Crystal record: Mg5La (P4/mmm)

This crystal was built from Mg5Y (Cmmm) by relaxing it anew from a structure of space group P4/mmm, then replacing Y by La.

VASP relaxed the cell in r2SCAN, with PBE PAW potentials (Mg, La), a 500 eV cutoff, Gaussian smearing of 0.1 eV. That geometry also served for the hybrid HSE06 (VASP) and the hybrid HSEsol (VASP). A copy was also relaxed with PBEsol (GPAW).

Computing times, on virtual CPUs of a shared Intel Xeon server
Method | k-points | One run
r2SCAN (VASP) | 10×10×3 | not given
PBEsol (GPAW) | 10×10×3 | 1.9 min on 2 CPUs
HSE06 (VASP) | 10×10×4 | not given
HSEsol (VASP) | 10×10×4 | not given
One run is the wall time to compute the 6-atom cell from scratch, at fixed geometry with those k-points, plus any analysis of its bands, orbitals and charges, which differs between methods. HSE06 (VASP) takes its exact exchange from every second k-point along each axis. HSEsol (VASP) takes its exact exchange from every second k-point along each axis.

Optical values are for the mean permittivity over polarisations, from direct transitions, broadened by 0.1 eV or more, and lack excitons, local fields and phonons. They have a k-mesh of their own (24×24×8), which can leave them a few per cent off. Free electrons have Gaussian fillings of 0.2 eV here, and an assumed damping of 0.1 eV. In tests on known metals, the reflectance of orange or red light was typically 5 points off, but up to 30 in coloured ones such as copper and gold. In tests on known crystals, the index and extinction at 193 nm were typically 0.1 off, and at times 0.6. HSE06 tends to make a metal's bands too wide and its moments too large, so a GGA is often nearer to measurement. HSEsol tends to make a metal's bands too wide and its moments too large, so a GGA is often nearer to measurement. HSEsol is HSE06's screened hybrid on PBEsol in place of PBE. The density of states is a broadened average over interpolated bands, and can be 20% or more from the value at the Fermi level itself.

The crystal is tetragonal (P4/mmm). Its primitive cell in fractional coordinates:
a, b, c = 3.564, 3.564, 11.891 Å; α, β, γ = 90°, 90°, 90°
Mg 0.5 0.5 0.5
Mg 0 0 0.3494
Mg 0 0 0.6506
Mg 0.5 0.5 0.2022
Mg 0.5 0.5 0.7978
La 0 0 0

Property | r2SCAN | HSE06 | PBEsol | HSEsol
Formation energy (eV/atom) | −0.053 | n/a | −0.036 | n/a
Volume per atom (Å³) | 25.18 | n/a | 24.71 | n/a
Reflectance at 589 nm (%) | 76.5 | n/a | 78.9 | n/a
Refractive index at 589 nm | 2.00 | n/a | 1.71 | n/a
Extinction coefficient at 193 nm | 1.44 | n/a | 1.39 | n/a
Density of states at E_F (states/eV per atom) | 0.44 | 0.37 | 0.52 | 0.37

It has no band gap in r2SCAN, and the states at the Fermi level are mainly La d. It has none in HSE06 or HSEsol either.